Tetragonal LiSrSb from first principles

LiSrSb was built from LiSrP (P4/nmm) by replacing P by Sb.

Method
The geometry is from r2SCAN (VASP, 520 eV cutoff) under symmetry constraints. Single-point runs followed with the hybrid HSE06 (VASP). Values from PBEsol (VASP) follow a separate relaxation.

Computing times, on virtual CPUs of a shared Intel Xeon server
Method | k-points | One run
r2SCAN (VASP) | 6×6×4 | 2.5 min on 1 CPU
PBEsol (VASP) | 6×6×4 | 50 s on 1 CPU
SCAN (VASP) | 6×6×4 | 4.2 min on 1 CPU
HSE06 (VASP) | 4×4×2 | 4.2 min on 2 CPUs
DD-r2SCANH (VASP) | 4×4×2 | 11 min on 1 CPU
One run is the wall time to compute the 6-atom cell from scratch, at fixed geometry with those k-points, plus any analysis of its bands, orbitals and charges, which differs between methods. One run of DD-r2SCANH (VASP) leaves out the run for its permittivity.

Spin-orbit coupling is left out of the properties listed below, though the crystal holds Sb. For the thermal conductivity, force constants were fitted to randomly displaced supercells, with k-meshes of their own, for the phonons' Boltzmann equation with three-phonon, four-phonon and isotope scattering. The crystal is perfect, ordered and at its 0 K volume, and conduction and scattering by electrons are left out. With r2SCAN or PBEsol, half of about 90 measured crystals came within a fifth and nine in ten within a factor of 2, not counting the softest and most anharmonic, for which no value is given. Where no program gave Born charges under r2SCAN, PBEsol's were used, which in eleven tests changed a value by up to 4%. A learned potential lacks long-range dipole forces, and is typically 10 to 25% from DFT.

Structure
Tetragonal, P4/nmm (No. 129, origin choice 1), with a = 4.762 Å, c = 7.392 Å
Li 2a (0, 0, 0)
Sb 2c (0, 1/2, 0.221)
Sr 2c (1/2, 0, 0.319)

Properties
Property | Method and value
Band gap (eV) | r2SCAN gives 1.06, HSE06 gives 1.28, PBEsol gives 0.62
Formation energy (eV/atom) | r2SCAN gives −1.134, PBEsol gives −0.966
Volume per atom (Å³) | r2SCAN gives 27.94, PBEsol gives 27.01
Mean lattice thermal conductivity at 300 K (W/(m K)) | r2SCAN gives 6.09

In r2SCAN the gap is nearly direct; the valence edge is mainly Sb p; the conduction edge is mainly Sr d.

Stability
At 0 K, PBEsol finds no imaginary vibration at the zone centre.